CrCoCuPb (F-43m)

This crystal was derived from MnCoCuPb (F-43m; itself made from Ni2MnIn by substitution) by replacing Mn by Cr.

The geometry is from PBE (GPAW, 650 eV cutoff) under symmetry constraints. Values from the machine-learned potential MACE-MPA-0 and PBEsol (VASP) follow a separate relaxation.

Computing times, on virtual CPUs of a shared server
Method | k-points | One run
PBE (GPAW) | 10×10×10 | 2.1 min on 4 CPUs
PBEsol (VASP) | 10×10×10 | not given
MACE-MPA-0 | n/a | under 1 s on 1 CPU
One run is the wall time to compute the 4-atom cell from scratch, at fixed geometry with those k-points, plus any analysis of its bands, orbitals and charges, which differs between methods.

A machine-learned potential finds that this structure, once disturbed, distorts and gains at least 32 meV per atom. The density of states is a broadened average over interpolated bands, and can be 20% or more from the value at the Fermi level itself. The Fermi velocity is from interpolated bands, which at times puts it 10 to 20% too low. The spins were started parallel, and another order may lie lower.

The crystal is cubic (F-43m). Its primitive cell in POSCAR format:
CrCoCuPb
1.0
0 3.1232 3.1232
3.1232 0 3.1232
3.1232 3.1232 0
Cr Co Cu Pb
1 1 1 1
Direct
0.5 0.5 0.5
0.75 0.75 0.75
0.25 0.25 0.25
0 0 0

At 0 K, MACE-MPA-0 finds it unstable, with imaginary vibration in a supercell of 32 atoms (down to 32i cm⁻¹). In PBE it is unstable against its elements.

Property | Method and value
Formation energy (eV/atom) | MACE-MPA-0 gives 0.468, PBEsol gives 0.502
Spin moment per atom (μB) | PBEsol gives 0.76
Volume per atom (Å³) | MACE-MPA-0 gives 15.27, PBEsol gives 14.36
Bulk modulus (GPa) | MACE-MPA-0 gives 107
Density of states at E_F (states/eV per atom) | PBEsol gives 1.23
Mean Fermi velocity (10⁵ m/s) | PBEsol gives 2.3

PBE in the program Quantum ESPRESSO has no result, as it failed a test of convergence.